Crystal record: Al4TeSeS2 (P3m1)

This crystal was derived from Ga4TeSeS2 (P3m1; itself made from GaSe by substitution) by replacing Ga by Al.

Structure relaxed by PBE+D3(BJ) in the program ABINIT. Also run on that structure: the hybrid HSE06@PBE (GPAW) and LAK (VASP). Relaxed separately: the machine-learned potential PET-MAD-S 1.6+D3(BJ).

Computing times, on virtual CPUs of a shared server
Method | k-points | One run
PBE+D3(BJ) (ABINIT) | 7×7×2 | 93 s on 2 CPUs
LAK (VASP) | 7×7×2 | not given
HSE06@PBE (GPAW) | 4×4×1 | not given
PET-MAD-S 1.6+D3(BJ) | n/a | under 1 s on 1 CPU
One run is the wall time to compute the 8-atom cell from scratch, at fixed geometry with those k-points, plus any analysis of its bands, orbitals and charges, which differs between methods.

Spin-orbit coupling is left out of the properties listed below, though the crystal holds Te. The formation energy's elemental references include the S8 molecule.

Property | Method and value
Band gap (eV) | PBE+D3(BJ) gives 0.46, HSE06@PBE gives 1.09, LAK gives 0.93
Formation energy (eV/atom) | PBE+D3(BJ) gives −0.644, PET-MAD-S 1.6+D3(BJ) gives −0.789
Volume per atom (Å³) | PBE+D3(BJ) gives 24.25, PET-MAD-S 1.6+D3(BJ) gives 24.57
Bulk modulus (GPa) | PET-MAD-S 1.6+D3(BJ) gives 31
Harmonic-mean electron mass (m_e) | LAK gives 0.834
Harmonic-mean hole mass (m_e) | LAK gives 0.31

In PBE+D3(BJ) the gap is indirect; the valence edge is mainly Te p.

At 0 K, PET-MAD-S 1.6+D3(BJ) finds no imaginary vibration in a supercell of 32 atoms.

The crystal is trigonal (P3m1). Its primitive cell in POSCAR format:
Al4TeSeS2
1.0
3.7257 0 0
-1.8628 3.2265 0
0 0 16.1397
S Al Se Te
2 4 1 1
Direct
0 0 0.8434
0.6667 0.3333 0.6522
0.3333 0.6667 0.0628
0.3333 0.6667 0.9043
0 0 0.4329
0 0 0.5918
0.6667 0.3333 0.3599
0 0 0.1526